Relaxed structures from a DFT study of interstitial Ti in LiTaO3 (R3c)

They can include metastable forms and reference structures, such as a clean host or a free molecule. Learned potentials proposed many of the starting structures, and made any amorphous part.

A periodic cell (Li38O114Ta38Ti, charge +3, atomic moments summing to 0.9 μB), relaxed in r2SCAN:
191
Lattice="7.706 10.3812 4.6005 12.8434 -1.483 -4.6005 -5.1374 11.8642 -4.6005" pbc="T T T"
O 8.367 8.979 -7.543
O 6.156 10.55 -7.537
O 8.592 11.767 -7.537
Li 5.139 8.913 -6.881
Li 10.277 8.877 -6.837
Li 7.699 13.331 -6.431
Ta 10.235 5.938 -6.22
Ta 2.573 10.386 -6.174
Ta 7.716 10.396 -6.188
Ta 10.275 14.833 -6.132
O 11.946 5.71 -5.265
O 9.622 16.37 -5.256
O 12.235 2.973 -5.217
O 9.282 4.608 -5.229
O 6.794 5.711 -5.23
O 4.507 7.47 -5.229
O 9.645 7.461 -5.233
O 1.576 9.069 -5.214
O 6.717 9.077 -5.228
O 11.842 9.064 -5.226
O -0.919 10.19 -5.218
O 4.228 10.175 -5.232
O 9.36 10.176 -5.239
O 1.933 11.925 -5.235
O 7.086 11.92 -5.198
O 12.194 11.929 -5.245
O 4.137 13.503 -5.228
O 9.271 13.517 -5.213
O 6.79 14.609 -5.208
O 11.918 14.634 -5.246
O 11.847 17.955 -5.238
Li 10.256 2.961 -4.621
Li 2.582 7.416 -4.613
Li 7.715 7.406 -4.594
Li 12.845 7.447 -4.586
Li 0.042 11.86 -4.577
Li 5.141 11.856 -4.564
Li 10.282 11.862 -4.555
Li 7.699 16.319 -4.558
Li 12.85 16.319 -4.556
Ta 10.275 0.001 -3.883
Li 12.809 1.482 -3.883
Ta 7.718 4.438 -3.886
Ta 12.747 4.514 -3.923
Ta 0.003 8.908 -3.877
Ta 5.168 8.911 -3.902
Ta 10.297 8.904 -3.888
Ta -2.576 13.241 -3.922
Ta 2.568 13.347 -3.875
Ta 12.854 13.336 -3.875
Ta 10.285 17.815 -3.879
Ta 15.414 17.828 -3.895
Ta 7.697 13.353 -3.8
O 13.816 3.064 -3.017
O -1.944 14.918 -3.033
O 8.654 -0.182 -2.911
O 5.785 1.524 -2.92
O 11.031 1.533 -2.932
O 3.572 3.127 -2.935
O 8.738 3.106 -2.937
O 6.069 4.238 -2.916
O 11.181 4.265 -2.919
O 3.221 5.987 -2.934
O 8.356 5.969 -2.924
O 13.494 5.958 -2.929
O 1.004 7.58 -2.904
O 6.148 7.577 -2.938
O 11.288 7.569 -2.937
O -1.642 8.691 -2.927
O 3.5 8.702 -2.921
O 8.631 8.686 -2.931
O 13.762 8.681 -2.93
O 0.64 10.445 -2.924
O 5.779 10.44 -2.93
O 10.925 10.428 -2.928
O 16.055 10.422 -2.918
O -1.598 12.017 -2.9
O 3.57 12.029 -2.923
O 8.714 12.019 -2.909
O 13.851 12.021 -2.926
O 0.906 13.133 -2.938
O 11.201 13.137 -2.933
O 16.328 13.143 -2.931
O 6.05 13.159 -2.893
O 3.203 14.885 -2.933
O 8.369 14.888 -2.908
O 13.486 14.886 -2.944
O 0.989 16.474 -2.934
O 6.15 16.482 -2.928
O 11.291 16.483 -2.941
O 16.419 16.482 -2.931
O 3.484 17.59 -2.936
O 8.636 17.595 -2.934
O 13.781 17.604 -2.921
O 10.93 19.343 -2.939
Li 7.721 1.473 -2.267
Li 5.151 5.938 -2.337
Li 15.415 5.94 -2.273
Li -0.012 5.962 -2.341
Li 2.57 10.409 -2.28
Li 7.709 10.391 -2.288
Li 12.851 10.376 -2.279
Li -0.008 14.816 -2.287
Li 5.128 14.845 -2.296
Li 10.294 14.838 -2.282
Li 15.39 14.828 -2.277
Li 7.726 19.274 -2.277
Li 10.268 5.947 -2.244
Ta 5.167 2.921 -1.627
Ta 10.273 2.95 -1.575
Ta 7.734 7.427 -1.621
Ta 12.85 7.404 -1.585
Ta 17.98 7.422 -1.583
Ta 2.606 7.477 -1.633
Ta 0.021 11.872 -1.569
Ta 5.123 11.857 -1.566
Ta 10.294 11.864 -1.574
Ta 15.423 11.862 -1.579
Ta 2.535 16.325 -1.599
Ta 7.717 16.334 -1.572
Ta 12.859 16.328 -1.595
Ta 5.163 20.741 -1.613
O 1.905 0.07 -0.649
O 4.116 1.65 -0.626
O 6.779 2.768 -0.622
O 1.626 2.852 -0.6
O 4.419 4.481 -0.643
O 9.646 4.481 -0.62
O 1.648 6.034 -0.6
O 6.697 6.075 -0.649
O 11.836 6.093 -0.631
O 4.223 7.211 -0.628
O 9.354 7.196 -0.636
O 14.502 7.204 -0.64
O 1.919 8.936 -0.618
O 7.064 8.934 -0.627
O 12.207 8.938 -0.623
O 17.369 8.963 -0.623
O 4.121 10.531 -0.625
O 9.277 10.539 -0.63
O 14.421 10.538 -0.622
O 19.608 10.619 -0.596
O 1.65 11.66 -0.614
O 6.779 11.653 -0.625
O 11.94 11.654 -0.624
O 17.077 11.655 -0.631
O 4.476 13.397 -0.628
O 9.642 13.4 -0.636
O 14.777 13.389 -0.621
O 1.558 14.997 -0.633
O 6.697 15.007 -0.633
O 11.851 14.995 -0.636
O 4.206 16.123 -0.636
O 9.365 16.122 -0.632
O 1.931 17.856 -0.628
O 7.069 17.866 -0.627
O 4.137 19.456 -0.631
O 1.653 20.558 -0.628
Li 7.714 13.359 -0.158
Li 7.736 4.429 0.013
Li 5.126 8.924 0.018
Li 10.276 8.896 0.006
Li 15.412 8.893 0.029
Li 20.514 8.896 -0.02
Li 2.566 13.349 0.032
Li 12.852 13.344 -0.011
Li 5.147 17.827 -0.001
Ti 2.563 4.462 0.176
Ta 10.275 5.919 0.717
Ta 5.223 5.979 0.676
Ta 7.705 10.348 0.69
Ta 2.569 10.377 0.732
Ta 12.851 10.356 0.7
Ta 10.317 14.841 0.69
Ta 5.089 14.881 0.662
O 3.47 5.701 1.591
O 6.107 13.493 1.633
O 8.624 14.658 1.638
O 5.805 7.462 1.68
O 10.922 7.463 1.679
O 3.586 9.053 1.676
O 8.717 9.059 1.669
O 13.867 9.058 1.67
O 6.068 10.176 1.677
O 11.206 10.172 1.674
O 8.383 11.903 1.658
O 5.78 16.356 1.668
Li 7.735 7.422 2.349
Li 5.099 11.846 2.315
Li 10.304 11.848 2.261
Ta 7.651 13.359 2.792

A periodic cell (Li16O48Ta16Ti, charge +2), relaxed in r2SCAN:
81
Lattice="5.1374 -8.8982 0 -5.1374 -8.8982 0 -5.1374 -2.9661 -9.201" pbc="T T T"
Li -2.58 -7.437 -9.194
Ta -5.149 -14.918 -8.511
Ta -7.709 -10.43 -8.546
Ta -2.544 -10.396 -8.541
Ta -5.175 -6.006 -8.408
O -4.462 -13.366 -7.577
O -4.222 -10.63 -7.569
O -4.224 -19.537 -7.529
O -4.127 -16.211 -7.532
O -6.78 -15.11 -7.531
O -6.746 -11.794 -7.534
O -1.568 -11.743 -7.536
O -7.085 -8.922 -7.504
O -1.911 -8.913 -7.5
O -4.135 -7.316 -7.471
O -4.486 -4.468 -7.485
O -1.669 -15.069 -7.44
Li -5.128 -17.825 -6.912
Li -2.566 -13.367 -6.945
Li -5.15 -8.951 -6.895
Li -2.583 -4.549 -6.939
Ta -5.127 -11.915 -6.391
Ta -0.002 -11.884 -6.263
Ta -2.586 -16.422 -6.202
Ta -2.587 -7.481 -6.194
O -1.022 -13.243 -5.26
O -3.608 -17.713 -5.23
O -6.046 -13.283 -5.182
O -3.541 -12.143 -5.233
O -5.736 -10.464 -5.213
O -0.678 -10.407 -5.223
O -3.555 -8.796 -5.2
O -6.081 -7.712 -5.22
O -0.883 -7.592 -5.196
O -3.186 -5.921 -5.235
O -3.49 -3.201 -5.226
O -3.327 -14.9 -5.142
Li -7.683 -10.393 -4.621
Li -2.593 -10.439 -4.637
Li -5.137 -6.011 -4.646
Ti -0.003 -6.008 -4.21
Ta -2.47 -13.352 -3.937
Li -5.113 -11.855 -3.855
Ta -0.022 -9.057 -3.893
Ta -5.142 -8.946 -3.895
Ta -2.658 -4.438 -3.927
O -4.238 -13.478 -2.981
O -1.618 -5.829 -2.964
O -1.647 -18.085 -2.94
O -1.577 -14.721 -2.929
O 0.9 -13.584 -2.92
O -1.908 -11.862 -2.917
O -4.189 -10.356 -2.934
O 1.02 -10.331 -2.928
O -1.666 -9.164 -2.919
O 0.661 -7.497 -2.909
O -4.497 -7.425 -2.935
O -1.799 -3.003 -2.93
Li -2.595 -7.486 -2.296
Li 2.602 -7.503 -2.293
Li -0.004 -11.906 -2.228
Li -0.025 -3.018 -1.802
Ta -0.014 -14.889 -1.605
Ta -2.593 -10.446 -1.578
Ta 2.573 -10.448 -1.587
Ta 0.01 -5.981 -1.608
O 1.558 -11.776 -0.655
O -0.995 -16.225 -0.638
O -0.652 -13.364 -0.63
O -3.601 -11.744 -0.586
O -0.949 -10.654 -0.625
O -3.245 -8.902 -0.646
O 1.944 -8.91 -0.647
O -1.019 -7.311 -0.618
O -3.5 -6.189 -0.629
O 1.686 -6.171 -0.639
O -0.642 -4.447 -0.561
O -0.939 -1.764 -0.571
Li 0.014 -8.966 -0.179
Li -2.582 -4.504 -0.02
Li -0.012 -0.076 -0.037

A periodic cell (Li16O48Ta16Ti), relaxed in r2SCAN:
81
Lattice="5.1374 -8.8982 0 -5.1374 -8.8982 0 -5.1374 -2.9661 -9.201" pbc="T T T"
Li -7.626 -16.267 -9.194
Li -5.149 -11.887 -9.197
Ti -5.069 -8.85 -8.671
Ta -5.161 -5.904 -8.575
Ta -5.143 -14.814 -8.469
Ta -7.737 -10.433 -8.534
Ta -2.591 -10.281 -8.542
O -6.903 -8.859 -7.562
O -4.215 -19.431 -7.53
O -4.118 -16.143 -7.526
O -6.805 -15.019 -7.522
O -1.642 -15.031 -7.524
O -4.502 -13.277 -7.51
O -6.739 -11.698 -7.509
O -1.594 -11.653 -7.495
O -4.372 -10.489 -7.533
O -1.918 -8.793 -7.531
O -4.19 -7.396 -7.518
O -4.501 -4.386 -7.529
Li -2.577 -13.315 -6.924
Li -0.008 -8.873 -6.885
Li -2.6 -4.42 -6.865
Ta -0.05 -11.871 -6.277
Li -5.102 -8.926 -6.34
Ta -2.537 -16.305 -6.213
Ta -5.144 -11.844 -6.176
Ta -2.582 -7.393 -6.175
O -3.559 -17.638 -5.27
O -3.476 -12.037 -5.262
O -3.268 -5.855 -5.275
O -3.502 -3.139 -5.251
O -3.192 -14.788 -5.244
O -6.173 -13.166 -5.246
O -1.005 -13.189 -5.224
O -5.766 -10.319 -5.151
O -0.653 -10.327 -5.226
O -3.58 -8.711 -5.16
O -6.058 -7.634 -5.18
O -0.935 -7.618 -5.241
Li -5.134 -14.82 -4.775
Li -0.012 -14.818 -4.601
Li -2.563 -10.358 -4.617
Li 2.561 -10.375 -4.599
Ta -2.532 -13.329 -3.933
Ta -0.006 -8.936 -3.943
Ta -2.636 -4.374 -3.941
Ta -5.149 -8.88 -3.779
O -4.24 -13.452 -3.027
O 0.668 -7.39 -3.004
O -1.681 -5.783 -2.997
O -1.666 -17.949 -2.868
O -1.584 -14.643 -2.918
O 0.878 -13.523 -2.936
O -1.921 -11.792 -2.924
O -4.158 -10.221 -2.864
O 1.002 -10.221 -2.929
O -1.644 -9.103 -2.917
O -4.474 -7.344 -2.883
O -1.961 -2.888 -2.935
Li 0.005 -11.846 -2.286
Li -2.578 -7.419 -2.302
Li 2.549 -7.366 -2.27
Li -0.053 -2.916 -2.306
Ta -0.037 -5.886 -1.902
Ta 0.009 -14.797 -1.582
Ta -2.543 -10.394 -1.605
Ta 2.529 -10.349 -1.576
O 1.65 -6.096 -0.729
O -0.736 -4.369 -0.664
O -0.996 -16.116 -0.632
O -0.635 -13.267 -0.613
O -3.55 -11.723 -0.61
O 1.546 -11.676 -0.603
O -0.924 -10.575 -0.604
O -3.223 -8.846 -0.633
O 1.888 -8.824 -0.596
O -0.974 -7.271 -0.615
O -3.48 -6.104 -0.611
O -0.938 -1.657 -0.634
Li 2.515 -13.292 -0.035
Li 5.088 -8.874 -0.007

A periodic cell (Li16O48Ta16Ti, charge +1, atomic moments summing to 0.9 μB), relaxed in r2SCAN:
81
Lattice="5.1374 -8.8982 0 -5.1374 -8.8982 0 -5.1374 -2.9661 -9.201" pbc="T T T"
Li -10.244 -11.861 -9.176
Li -5.113 -11.855 -9.184
Li -7.685 -7.424 -9.175
Ta -5.075 -14.819 -8.507
Ta -2.549 -10.43 -8.509
Ta -5.163 -5.887 -8.507
Ta -7.687 -10.38 -8.355
O -6.771 -14.959 -7.596
O -1.849 -8.891 -7.583
O -4.206 -7.287 -7.575
O -4.206 -19.459 -7.453
O -4.119 -16.134 -7.496
O -1.655 -15.025 -7.516
O -4.456 -13.287 -7.513
O -1.534 -11.724 -7.512
O -4.177 -10.599 -7.497
O -7.021 -8.84 -7.462
O -4.489 -4.399 -7.505
O -6.689 -11.718 -7.45
Li -5.106 -17.774 -6.865
Li -7.714 -13.321 -6.894
Li -2.538 -13.344 -6.856
Li -5.126 -8.926 -6.885
Ta -2.567 -7.408 -6.479
Ta -2.532 -16.284 -6.165
Ta -5.087 -11.898 -6.175
Ta -0.014 -11.853 -6.16
O -3.541 -17.62 -5.208
O -3.177 -14.765 -5.194
O -6.093 -13.212 -5.185
O -0.993 -13.177 -5.189
O -3.463 -12.077 -5.187
O -5.758 -10.34 -5.216
O -0.648 -10.327 -5.182
O -3.528 -8.754 -5.197
O -6.029 -7.599 -5.184
O -0.9 -7.608 -5.249
O -3.23 -5.865 -5.243
O -3.479 -3.15 -5.207
Li -2.565 -19.267 -4.594
Li -5.036 -14.797 -4.559
Li -0.028 -14.785 -4.602
Li -2.556 -10.422 -4.583
Ti -2.512 -7.372 -4.039
Ta -5.148 -8.96 -3.916
Ta 0.052 -8.862 -3.911
Ta -2.574 -4.411 -3.935
Ta -2.544 -13.344 -3.846
O -1.627 -17.981 -2.912
O -1.517 -14.673 -2.908
O -4.204 -13.563 -2.902
O 0.955 -13.564 -2.907
O -1.905 -11.799 -2.901
O -4.129 -10.218 -2.895
O 1.015 -10.205 -2.895
O -1.724 -8.993 -2.92
O -4.305 -7.394 -2.934
O 0.662 -7.348 -2.909
O -1.607 -5.898 -2.905
O -1.894 -2.915 -2.908
Li 0.018 -11.856 -2.285
Li 2.587 -7.398 -2.263
Li 0.018 -2.965 -2.257
Li -2.526 -7.431 -1.714
Ta 0.047 -14.836 -1.575
Ta -2.55 -10.37 -1.563
Ta 2.575 -10.394 -1.617
Ta 0.013 -5.932 -1.551
O -0.969 -16.175 -0.651
O -0.655 -4.383 -0.654
O -0.595 -13.313 -0.622
O -3.568 -11.685 -0.624
O 1.595 -11.717 -0.616
O -0.881 -10.573 -0.646
O 1.943 -8.858 -0.615
O -3.469 -6.165 -0.556
O 1.66 -6.155 -0.62
O -0.904 -1.668 -0.619
O -3.164 -8.848 -0.543
O -0.989 -7.237 -0.543
Li -2.54 -13.345 -0.176

A periodic cell (Li16O48Ta16Ti, charge +3, atomic moments summing to 0.9 μB), relaxed in r2SCAN:
81
Lattice="5.1374 -8.8982 0 -5.1374 -8.8982 0 -5.1374 -2.9661 -9.201" pbc="T T T"
Li -2.553 -16.252 -9.153
Li -5.122 -11.844 -9.168
Li -10.222 -11.863 -9.142
Li -2.592 -7.411 -9.147
Ta -5.122 -5.917 -8.7
Ta -5.136 -14.774 -8.429
Ta -7.651 -10.363 -8.426
Ta -2.57 -10.402 -8.428
O -4.182 -19.51 -7.466
O -4.089 -16.105 -7.472
O -1.558 -15.061 -7.504
O -4.455 -13.266 -7.463
O -6.675 -11.711 -7.469
O -4.221 -10.565 -7.463
O -1.941 -8.829 -7.464
O -4.115 -7.155 -7.505
O -4.547 -4.433 -7.499
O -6.753 -14.975 -7.413
O -1.591 -11.701 -7.418
O -7.008 -8.868 -7.416
Li -7.734 -13.308 -6.959
Li -5.071 -8.848 -6.964
Li -2.54 -13.382 -6.947
Li 0.018 -8.883 -6.855
Li -5.121 -5.919 -6.284
Ta -2.584 -16.282 -6.187
Ta -5.122 -11.847 -6.18
Ta 0.048 -11.831 -6.182
Ta -2.544 -7.439 -6.192
O -3.549 -17.6 -5.186
O -3.159 -14.744 -5.199
O -6.11 -13.19 -5.176
O -3.463 -12.033 -5.168
O -5.792 -10.32 -5.177
O -0.619 -10.332 -5.188
O -3.589 -8.705 -5.194
O -0.928 -7.604 -5.18
O -3.472 -3.188 -5.185
O -0.86 -13.324 -5.141
O -5.973 -7.42 -5.14
O -3.398 -5.901 -5.137
Li -5.097 -14.846 -4.579
Li 2.549 -10.361 -4.586
Li -2.536 -10.318 -4.577
Ti 0.019 -14.819 -4.036
Ta -2.626 -13.258 -3.866
Ta -5.14 -8.988 -3.87
Ta 0.015 -8.882 -3.877
Ta -2.448 -4.397 -3.865
O -1.645 -17.965 -2.899
O -4.198 -13.541 -2.882
O -1.868 -11.801 -2.902
O -4.106 -10.215 -2.893
O 1.024 -10.203 -2.897
O -1.631 -9.088 -2.894
O 0.663 -7.348 -2.899
O -1.556 -5.777 -2.9
O -1.899 -2.896 -2.881
O -1.558 -14.628 -2.841
O 0.973 -13.541 -2.839
O -4.489 -7.378 -2.848
Li -5.111 -11.843 -2.357
Li 2.577 -7.391 -2.264
Li 0.036 -11.834 -2.243
Li -2.54 -7.404 -2.238
Ta -2.503 -10.328 -1.568
Ta 2.533 -10.34 -1.57
Ta 0.028 -5.977 -1.564
Ta 0.015 -14.809 -1.365
O -3.528 -11.707 -0.653
O -0.66 -4.397 -0.652
O 1.567 -11.666 -0.582
O -0.894 -10.567 -0.567
O -3.174 -8.837 -0.578
O 1.93 -8.823 -0.57
O -0.994 -7.251 -0.573
O 1.648 -6.136 -0.565
O -0.902 -1.632 -0.643
O -0.97 -16.166 -0.5
O -0.668 -13.282 -0.497
O -3.458 -6.093 -0.497

A periodic cell (Li16O48Ta16Ti, charge +3, atomic moments summing to 0.9 μB), relaxed in r2SCAN:
81
Lattice="5.1374 -8.8982 0 -5.1374 -8.8982 0 -5.1374 -2.9661 -9.201" pbc="T T T"
Li -7.689 -16.301 -9.176
Li -2.62 -16.316 -9.172
Li -5.139 -11.919 -9.171
Ta -7.659 -10.374 -8.516
Ta -2.635 -10.356 -8.511
Ta -5.162 -6.013 -8.515
Ta -5.153 -14.846 -8.334
O -4.245 -19.431 -7.578
O -1.633 -11.766 -7.575
O -4.434 -4.444 -7.576
O -1.627 -15.054 -7.485
O -6.732 -11.691 -7.484
O -4.245 -10.6 -7.511
O -7.062 -8.855 -7.512
O -1.951 -8.892 -7.489
O -4.142 -7.287 -7.511
O -4.14 -16.177 -7.442
O -6.81 -15.052 -7.442
O -4.498 -13.302 -7.448
Li -7.676 -13.366 -6.891
Li -2.607 -13.399 -6.903
Li -0.029 -8.872 -6.89
Li -5.149 -8.912 -6.838
Ta -0.01 -11.887 -6.551
Ta -2.545 -16.376 -6.17
Ta -5.136 -11.829 -6.167
Ta -2.639 -7.445 -6.168
O -3.569 -17.663 -5.173
O -3.203 -14.795 -5.211
O -6.169 -13.187 -5.208
O -0.983 -13.144 -5.184
O -3.512 -12.066 -5.163
O -0.622 -10.411 -5.183
O -5.789 -10.331 -5.193
O -3.6 -8.76 -5.191
O -0.943 -7.656 -5.204
O -6.062 -7.647 -5.187
O -3.241 -5.909 -5.174
O -3.573 -3.187 -5.184
Li -5.151 -14.844 -4.647
Li -7.665 -10.381 -4.588
Li -2.628 -10.356 -4.581
Li -5.162 -6 -4.587
Ti -0.017 -11.876 -3.965
Ta -2.665 -13.439 -3.907
Ta -0.038 -8.805 -3.903
Ta -2.483 -4.499 -3.901
Ta -5.152 -8.912 -3.843
O -1.675 -18.048 -2.902
O -1.581 -14.655 -2.898
O -4.256 -13.556 -2.897
O 0.851 -13.396 -2.941
O -1.761 -11.869 -2.944
O 0.871 -10.371 -2.94
O -4.11 -10.231 -2.904
O -1.633 -9.131 -2.898
O 0.665 -7.368 -2.9
O -4.522 -7.349 -2.91
O -1.58 -5.819 -2.898
O -1.959 -2.948 -2.907
Li -2.61 -7.445 -2.279
Li 2.585 -7.446 -2.269
Li -0.012 -2.943 -2.283
Li -0.002 -11.878 -1.662
Ta -0.029 -14.839 -1.553
Ta -2.564 -10.394 -1.554
Ta 2.554 -10.419 -1.553
Ta -0.014 -5.949 -1.564
O -3.588 -11.743 -0.656
O 1.896 -8.853 -0.657
O -3.485 -6.148 -0.652
O -1.03 -16.148 -0.621
O -3.2 -8.871 -0.615
O -0.993 -7.29 -0.606
O 1.635 -6.125 -0.601
O -0.684 -4.429 -0.606
O -0.95 -1.726 -0.613
O -0.617 -13.315 -0.541
O 1.536 -11.69 -0.539
O -0.953 -10.636 -0.537
Li -5.148 -8.913 -0.294

A periodic cell (Li16O48Ta16Ti, charge +4), relaxed in HSE06:
81
Lattice="5.1374 -8.8982 0 -5.1374 -8.8982 0 -5.1374 -2.9661 -9.201" pbc="T T T"
Ta -5.164 -14.739 -8.526
Ta -7.633 -10.366 -8.523
Ta -5.07 -5.886 -8.516
Ta -2.545 -10.396 -8.384
O -4.148 -16.124 -7.558
O -1.609 -14.99 -7.577
O -4.139 -19.456 -7.501
O -6.743 -15.004 -7.489
O -4.487 -13.272 -7.506
O -6.66 -11.659 -7.51
O -4.185 -10.559 -7.469
O -7.002 -8.825 -7.524
O -1.889 -8.835 -7.467
O -4.084 -7.19 -7.528
O -4.468 -4.355 -7.539
O -1.542 -11.676 -7.422
Li -5.081 -8.84 -6.978
Li -5.106 -17.78 -6.859
Li -7.686 -13.31 -6.946
Li -2.544 -13.326 -6.942
Ta -2.621 -16.254 -6.43
Ta -5.127 -11.847 -6.214
Ta 0.129 -11.784 -6.233
Ta -2.512 -7.449 -6.228
O -3.487 -17.488 -5.201
O -3.107 -14.774 -5.227
O -0.82 -13.284 -5.16
O -6.123 -13.18 -5.226
O -3.454 -12.06 -5.235
O -5.764 -10.303 -5.209
O -0.53 -10.299 -5.217
O -3.573 -8.677 -5.215
O -0.926 -7.583 -5.191
O -6.011 -7.417 -5.166
O -3.353 -5.885 -5.182
O -3.434 -3.166 -5.214
Li -5.084 -14.831 -4.654
Li -2.593 -19.224 -4.634
Li -2.474 -10.328 -4.641
Ti 0.044 -14.817 -4.452
Li -2.576 -16.275 -3.876
Ta -2.614 -13.244 -3.91
Ta -5.116 -8.978 -3.905
Ta 0.035 -8.865 -3.875
Ta -2.435 -4.381 -3.872
O -1.481 -14.675 -3.028
O 0.923 -13.617 -3.025
O -4.522 -7.261 -3.035
O -1.636 -17.879 -2.926
O -4.144 -13.53 -2.899
O -1.894 -11.772 -2.947
O -4.116 -10.168 -2.891
O 1.064 -10.16 -2.925
O -1.592 -9.069 -2.921
O 0.782 -7.336 -2.927
O -1.506 -5.729 -2.915
O -1.898 -2.893 -2.894
Li 0.051 -11.833 -2.393
Li -2.536 -7.374 -2.366
Li 0.033 -2.946 -2.195
Li 2.614 -7.402 -1.812
Ta -2.519 -10.335 -1.595
Ta 2.586 -10.337 -1.568
Ta 0.066 -5.926 -1.568
Ta 0.027 -14.804 -1.482
O -0.894 -1.671 -0.652
O -0.964 -16.119 -0.571
O -0.632 -13.263 -0.641
O -3.525 -11.638 -0.633
O 1.576 -11.644 -0.632
O -0.897 -10.536 -0.606
O -3.156 -8.796 -0.637
O 1.999 -8.818 -0.554
O -0.956 -7.219 -0.614
O 1.69 -6.154 -0.577
O -3.459 -6.093 -0.621
O -0.544 -4.378 -0.644
Li -2.483 -4.375 -0.204
Li -5.086 -8.906 -0.064
Li -2.581 -13.321 -0.027
Li 0.055 -8.851 -0.029

A periodic cell (Li16O48Ta16Ti, charge +3, net moment 1 μB), relaxed in HSE06:
81
Lattice="5.1374 -8.8982 0 -5.1374 -8.8982 0 -5.1374 -2.9661 -9.201" pbc="T T T"
Ta -5.142 -14.755 -8.523
Ta -7.654 -10.374 -8.524
Ta -5.067 -5.887 -8.508
Ta -2.538 -10.369 -8.384
O -4.125 -16.121 -7.56
O -1.601 -14.988 -7.564
O -4.144 -19.451 -7.519
O -6.731 -15.011 -7.511
O -4.474 -13.272 -7.515
O -6.662 -11.666 -7.522
O -4.188 -10.554 -7.478
O -7 -8.833 -7.54
O -1.892 -8.825 -7.476
O -4.086 -7.19 -7.524
O -4.466 -4.352 -7.538
O -1.536 -11.664 -7.446
Li -5.075 -8.841 -6.956
Li -5.11 -17.773 -6.872
Li -7.68 -13.319 -6.94
Li -2.531 -13.317 -6.934
Ta -2.582 -16.274 -6.406
Ta -5.125 -11.846 -6.221
Ta 0.107 -11.797 -6.211
Ta -2.518 -7.399 -6.194
O -3.494 -17.5 -5.201
O -3.102 -14.78 -5.224
O -6.105 -13.174 -5.229
O -0.878 -13.172 -5.176
O -3.463 -12.051 -5.233
O -5.765 -10.318 -5.209
O -0.537 -10.284 -5.225
O -3.572 -8.675 -5.218
O -0.91 -7.581 -5.193
O -6.057 -7.517 -5.172
O -3.241 -5.857 -5.221
O -3.435 -3.153 -5.218
Li -5.077 -14.826 -4.65
Li -2.586 -19.225 -4.628
Li -2.484 -10.322 -4.64
Ti 0.007 -14.805 -4.428
Li -2.58 -16.284 -3.869
Ta -2.614 -13.25 -3.913
Ta -5.115 -8.974 -3.907
Ta 0.032 -8.866 -3.882
Ta -2.439 -4.393 -3.886
O -1.54 -14.679 -2.991
O 0.939 -13.593 -3.01
O -4.507 -7.299 -3.009
O -1.639 -17.888 -2.92
O -4.168 -13.522 -2.912
O -1.895 -11.779 -2.936
O -4.113 -10.186 -2.899
O 1.058 -10.162 -2.925
O -1.594 -9.072 -2.923
O 0.779 -7.339 -2.926
O -1.508 -5.73 -2.914
O -1.892 -2.891 -2.904
Li 0.057 -11.833 -2.373
Li -2.539 -7.379 -2.357
Li 0.027 -2.946 -2.203
Li 2.607 -7.404 -1.811
Ta -2.522 -10.347 -1.6
Ta 2.595 -10.336 -1.574
Ta 0.06 -5.918 -1.574
Ta 0.023 -14.808 -1.507
O -0.968 -16.111 -0.576
O -0.619 -13.269 -0.643
O -3.524 -11.646 -0.627
O 1.585 -11.649 -0.638
O -0.893 -10.547 -0.615
O -3.159 -8.808 -0.64
O 2.001 -8.817 -0.565
O -0.962 -7.219 -0.629
O -3.467 -6.102 -0.629
O 1.683 -6.144 -0.581
O -0.551 -4.377 -0.637
O -0.891 -1.668 -0.645
Li -2.494 -4.385 -0.195
Li -2.565 -13.323 -0.008
Li -5.09 -8.897 -0.038
Li 0.055 -8.852 -0.035

A periodic cell (Li16O48Ta16Ti, charge +2), relaxed in HSE06:
81
Lattice="5.1374 -8.8982 0 -5.1374 -8.8982 0 -5.1374 -2.9661 -9.201" pbc="T T T"
Li -2.601 -16.321 -9.186
Li -5.143 -11.905 -9.186
Li -2.564 -7.417 -9.192
Ta -7.686 -10.386 -8.499
Ta -2.616 -10.374 -8.494
Ta -5.158 -5.988 -8.499
Ta -5.154 -14.847 -8.357
O -4.223 -19.44 -7.568
O -1.641 -11.743 -7.558
O -4.454 -4.459 -7.565
O -4.144 -16.165 -7.453
O -6.799 -15.056 -7.456
O -1.625 -15.063 -7.489
O -4.511 -13.308 -7.462
O -6.727 -11.684 -7.484
O -4.236 -10.608 -7.509
O -7.077 -8.858 -7.511
O -1.961 -8.89 -7.489
O -4.14 -7.275 -7.508
Li -7.688 -13.363 -6.898
Li -2.602 -13.396 -6.912
Li -5.151 -8.913 -6.861
Li -0.028 -8.889 -6.895
Ta -0.013 -11.883 -6.461
Ta -2.555 -16.369 -6.172
Ta -5.137 -11.843 -6.168
Ta -2.626 -7.439 -6.171
O -3.572 -17.644 -5.179
O -3.208 -14.802 -5.207
O -6.157 -13.186 -5.2
O -1.006 -13.177 -5.179
O -3.522 -12.079 -5.173
O -0.633 -10.367 -5.181
O -5.773 -10.339 -5.194
O -3.598 -8.74 -5.191
O -6.076 -7.654 -5.19
O -0.949 -7.646 -5.198
O -3.222 -5.913 -5.18
O -3.532 -3.193 -5.181
Li -7.663 -10.375 -4.596
Li -2.636 -10.358 -4.59
Li -5.157 -6.009 -4.593
Li -0.014 -5.948 -4.624
Ti -0.016 -11.878 -4.038
Ta -2.643 -13.427 -3.898
Ta -0.037 -8.83 -3.893
Ta -2.503 -4.488 -3.893
Ta -5.154 -8.913 -3.847
O -1.662 -18.049 -2.904
O -1.582 -14.655 -2.893
O -4.237 -13.569 -2.897
O 0.862 -13.423 -2.939
O -1.793 -11.858 -2.943
O 0.892 -10.348 -2.937
O -4.117 -10.219 -2.904
O -1.634 -9.131 -2.896
O -4.532 -7.357 -2.911
O 0.643 -7.376 -2.897
O -1.578 -5.795 -2.894
O -1.959 -2.946 -2.901
Li -2.604 -7.438 -2.275
Li 2.571 -7.446 -2.263
Li -0.009 -2.957 -2.278
Li -0.003 -11.882 -1.715
Ta -0.023 -14.838 -1.562
Ta -2.564 -10.399 -1.564
Ta 2.548 -10.414 -1.562
Ta -0.012 -5.951 -1.562
O 1.914 -8.857 -0.651
O -1.024 -16.13 -0.617
O -0.611 -13.316 -0.55
O -3.588 -11.725 -0.649
O -3.188 -8.88 -0.617
O -1.003 -7.268 -0.603
O -3.497 -6.157 -0.647
O 1.623 -6.146 -0.601
O -0.657 -4.43 -0.605
O -0.965 -1.731 -0.614
O 1.538 -11.683 -0.547
O -0.957 -10.637 -0.548
Li -5.146 -8.917 -0.224
